Relaxed structures: MgTiPd14

One point defect at a time was put into MgTiPd14: Mg-on-Pd antisite (site 4 of 5); O interstitial. The perfect cell has 32 atoms. Its lattice was held, and the atoms relaxed.

MgTiPd14 (P4/mmm), relaxed in r2SCAN (VASP):
{"group": "P4/mmm", "cell": {"a": 5.535, "c": 7.828}, "sites": [["Mg", "1a", 0, 0, 0], ["Pd", "1b", 0, 0, 0.5], ["Pd", "1d", 0.5, 0.5, 0.5], ["Pd", "2e", 0, 0.5, 0.5], ["Pd", "2f", 0, 0.5, 0], ["Pd", "8r", 0.2527, 0.2527, 0.2451], ["Ti", "1c", 0.5, 0.5, 0]]}

MgTiPd14 (P4/mmm), relaxed in PBEsol (VASP):
{"group": "P4/mmm", "cell": {"a": 5.485, "c": 7.758}, "sites": [["Mg", "1a", 0, 0, 0], ["Pd", "1b", 0, 0, 0.5], ["Pd", "1d", 0.5, 0.5, 0.5], ["Pd", "2e", 0, 0.5, 0.5], ["Pd", "2f", 0, 0.5, 0], ["Pd", "8r", 0.2527, 0.2527, 0.2465], ["Ti", "1c", 0.5, 0.5, 0]]}

A neutral Mg-on-Pd antisite (site 4 of 5) in MgTiPd14 (P4/mmm), 32-atom cell, relaxed in r2SCAN (VASP):
{"group": "Fmmm", "cell": {"a": 11.07, "b": 11.07, "c": 15.657}, "sites": [["Mg", "4a", 0, 0, 0], ["Mg", "8g", 0.2406, 0, 0.5], ["Pd", "4b", 0, 0, 0.5], ["Pd", "8c", 0, 0.25, 0.25], ["Pd", "8d", 0.25, 0, 0.25], ["Pd", "8e", 0.25, 0.25, 0], ["Pd", "8f", 0.25, 0.25, 0.25], ["Pd", "8i", 0, 0, 0.2479], ["Pd", "32p", 0.1228, 0.1248, 0.1192], ["Pd", "32p", 0.1239, 0.1272, 0.3761], ["Ti", "8h", 0, 0.2362, 0.5]]}

A neutral Mg-on-Pd antisite (site 4 of 5) in MgTiPd14 (P4/mmm), 32-atom cell, relaxed in PBEsol (VASP):
{"group": "Fmmm", "cell": {"a": 10.969, "b": 10.969, "c": 15.516}, "sites": [["Mg", "4a", 0, 0, 0], ["Mg", "8g", 0.2413, 0, 0.5], ["Pd", "4b", 0, 0, 0.5], ["Pd", "8c", 0, 0.25, 0.25], ["Pd", "8d", 0.25, 0, 0.25], ["Pd", "8e", 0.25, 0.25, 0], ["Pd", "8f", 0.25, 0.25, 0.25], ["Pd", "8i", 0, 0, 0.2482], ["Pd", "32p", 0.1231, 0.1252, 0.1206], ["Pd", "32p", 0.1239, 0.1271, 0.3756], ["Ti", "8h", 0, 0.2366, 0.5]]}

A neutral O interstitial in MgTiPd14 (P4/mmm), 32-atom cell, relaxed in r2SCAN (VASP):
{"group": "Imm2", "cell": {"a": 7.828, "b": 15.657, "c": 7.828}, "sites": [["Mg", "2a", 0, 0, 0.987], ["Mg", "2b", 0, 0.5, 0.9891], ["O", "2b", 0, 0.5, 0.7169], ["Pd", "4c", 0.2185, 0, 0.2486], ["Pd", "4c", 0.2479, 0.5, 0.2418], ["Pd", "4d", 0, 0.1211, 0.7403], ["Pd", "4d", 0, 0.1293, 0.2442], ["Pd", "4d", 0, 0.2478, 0.9932], ["Pd", "4d", 0, 0.2496, 0.4931], ["Pd", "4d", 0, 0.3659, 0.749], ["Pd", "4d", 0, 0.377, 0.244], ["Pd", "8e", 0.2465, 0.1235, 0.494], ["Pd", "8e", 0.2467, 0.3778, 0.4943], ["Pd", "8e", 0.2482, 0.2525, 0.2435], ["Ti", "2a", 0, 0, 0.4958], ["Ti", "2b", 0, 0.5, 0.4759]]}

A neutral O interstitial in MgTiPd14 (P4/mmm), 32-atom cell, relaxed in PBEsol (VASP):
{"group": "Imm2", "cell": {"a": 7.756, "b": 15.516, "c": 7.756}, "sites": [["Mg", "2a", 0, 0, 0.9869], ["Mg", "2b", 0, 0.5, 0.9924], ["O", "2b", 0, 0.5, 0.7192], ["Pd", "4c", 0.2215, 0, 0.2473], ["Pd", "4c", 0.2485, 0.5, 0.2422], ["Pd", "4d", 0, 0.1222, 0.7401], ["Pd", "4d", 0, 0.1287, 0.2445], ["Pd", "4d", 0, 0.248, 0.9935], ["Pd", "4d", 0, 0.2494, 0.4928], ["Pd", "4d", 0, 0.3659, 0.7472], ["Pd", "4d", 0, 0.3763, 0.2445], ["Pd", "8e", 0.2467, 0.124, 0.4939], ["Pd", "8e", 0.2473, 0.3768, 0.494], ["Pd", "8e", 0.2483, 0.2521, 0.2434], ["Ti", "2a", 0, 0, 0.4963], ["Ti", "2b", 0, 0.5, 0.4758]]}
